RbNi4In6 (P-6m2)

This crystal was derived from RbAu4In6 (P-6m2) by replacing Au by Ni.

The geometry is from r2SCAN (VASP, 450 eV cutoff) under symmetry constraints. Values from PBEsol (VASP) and the machine-learned potential SevenNet-l3i5 follow a separate relaxation.

Computing times, on virtual CPUs of a shared Intel Xeon server
Method | k-points | One run
r2SCAN (VASP) | 4×4×7 | 5 min on 2 CPUs
PBEsol (VASP) | 4×4×7 | 2.2 min on 1 CPU
SCAN (VASP) | 4×4×7 | 21 min on 1 CPU
SevenNet-l3i5 | n/a | under 1 s on 1 CPU
One run is the wall time to compute the 11-atom cell from scratch, at fixed geometry with those k-points, plus any analysis of its bands, orbitals and charges, which differs between methods.

The properties listed below are for a state with no moment on Ni. The density of states is a broadened average over interpolated bands, and can be 20% or more from the value at the Fermi level itself.

data_RbNi4In6
_symmetry_space_group_name_H-M 'P-6m2'
_symmetry_Int_Tables_number 187
_cell_length_a 7.596
_cell_length_b 7.596
_cell_length_c 4.336
_cell_angle_alpha 90
_cell_angle_beta 90
_cell_angle_gamma 120
loop_
_atom_site_label
_atom_site_fract_x
_atom_site_fract_y
_atom_site_fract_z
Rb1 0.6667 0.3333 0
In1 0.1989 0.3977 0
In2 0.274 0.137 0.5
Ni1 0.1154 0.5577 0.5
Ni2 0 0 0

At 0 K, SevenNet-l3i5 finds no imaginary vibration in a supercell of 22 atoms.

Method | Formation energy (eV/atom) | Volume per atom (Å³) | Bulk modulus (GPa) | Density of states within 0.4 eV of E_F (states/eV per atom)
r2SCAN | −0.073 | 19.69 | n/a | 0.48
PBEsol | −0.063 | 19.23 | n/a | 0.51
SevenNet-l3i5 | −0.011 | 20.18 | 61 | n/a

It has no band gap in r2SCAN, and the states at the Fermi level are mainly Ni d.